Tetragonal K4Na2Co2O5 from first principles

The starting structure is that of K6Co2O5 (P42/mnm), with the K on one of its sites replaced by Na.

VASP relaxed the atoms and the lattice in PBE+U, with PBE PAW potentials (O, Na_pv, K_sv, Co), a 520 eV cutoff, Gaussian smearing of 0.05 eV, U = 3.32 eV on Co d and 4×4×2 k-points along the computed cell's own vectors. r2SCAN was run once at that geometry, with no U, from the same starting spins. The spins are collinear and spin–orbit coupling is left out, so no moment has an orbital part. An atom's moment is the part within a sphere round it, so the atoms' moments needn't add up to the cell's. In a test, such moments on V to Ni lay typically 0.2 to 0.4 μB from measured ordered moments. In a test, a search of spin orders like the one below ended with antiparallel spins for three in four known antiferromagnets, and with parallel ones for seven in eight ferromagnets.

Computing times, on virtual CPUs of a shared Intel Xeon server
Method | k-points | Work | Runs | Total CPU time
PBE+U (VASP) | 4×4×2 | 1 cell of 26 atoms, relaxed | 7 | 6 h
r2SCAN (VASP) | 4×4×2 | 1 cell of 26 atoms, fixed geometry | 1 | 2.4 h
A total includes any relaxation, mostly from another method's geometry, and further runs for band edges, spin states, other properties or references, whose cells and meshes can differ.

A machine-learned potential finds that the relaxed structure, once disturbed, distorts and gains about 32 meV per atom or more. The PBE+U formation energy is against the pure elements, each relaxed by the same method but with no U on Co. It includes the fitted corrections of Wang et al. (2021) that the Materials Project uses: −0.687 eV for each O and −1.638 eV for each Co. In a test on known compounds, such values lay typically 0.05 eV per atom from measured enthalpies, and over 0.18 in one case of ten. It doesn't show whether the crystal is stable against other compounds.

The crystal is tetragonal (P42/mnm). Its 26-atom cell in JSON:
{"lattice_angstrom": [[6.4315, 0.0, 0.0], [0.0, 6.4315, 0.0], [0.0, 0.0, 12.1234]], "species": ["O", "O", "O", "O", "O", "O", "O", "O", "O", "O", "Na", "Na", "Na", "Na", "K", "K", "K", "K", "K", "K", "K", "K", "Co", "Co", "Co", "Co"], "fractional": [[0.0, 0.0, 0.5], [0.5, 0.5, 0.0], [0.8034, 0.8034, 0.1334], [0.6966, 0.3034, 0.3666], [0.8034, 0.8034, 0.8666], [0.6966, 0.3034, 0.6334], [0.1966, 0.1966, 0.1334], [0.1966, 0.1966, 0.8666], [0.3034, 0.6966, 0.6334], [0.3034, 0.6966, 0.3666], [0.8427, 0.1573, 0.0], [0.1573, 0.8427, 0.0], [0.3427, 0.3427, 0.5], [0.6573, 0.6573, 0.5], [0.5, 0.5, 0.7858], [0.0, 0.0, 0.2858], [0.0, 0.0, 0.7142], [0.5, 0.5, 0.2142], [0.5, 0.0, 0.75], [0.0, 0.5, 0.25], [0.0, 0.5, 0.75], [0.5, 0.0, 0.25], [0.2118, 0.7882, 0.5], [0.7118, 0.7118, 0.0], [0.7882, 0.2118, 0.5], [0.2882, 0.2882, 0.0]]}

Spin moments in μB, in the same order of atoms:
PBE+U: 0.00 0.00 0.15 −0.15 0.15 −0.15 −0.15 −0.15 0.15 0.15 0.00 0.00 0.00 0.00 0.00 0.00 0.00 0.00 0.00 0.00 0.00 0.00 2.53 2.53 −2.53 −2.53
r2SCAN: 0.00 0.00 0.20 −0.20 0.20 −0.20 −0.20 −0.20 0.20 0.20 0.00 0.00 0.00 0.00 0.00 0.00 0.00 0.00 0.00 0.00 0.00 0.00 2.48 2.48 −2.48 −2.48

Net spin moment of the 26-atom cell: PBE+U gives 0.00 μB, r2SCAN gives 0.00 μB
Formation energy: PBE+U gives −1.372 eV/atom
Volume: PBE+U gives 19.29 Å³ per atom

In PBE+U the state given has antiparallel spins that cancel, and a gap at the computed k-points. Its spins started with sizes of 4 μB on Co. The crystal was first relaxed from a start with parallel spins, and two other patterns of signs were then tried at that geometry. The lower lay 57 meV per atom of Co below the first state, so it was relaxed in its turn and is the one given. The first had parallel spins, with a net moment of 12.00 μB for this cell. An order that wasn't tried may lie lower. The relaxation kept the symmetry of the atoms and their starting spins. Any distortions of under 0.02 Å were then averaged out.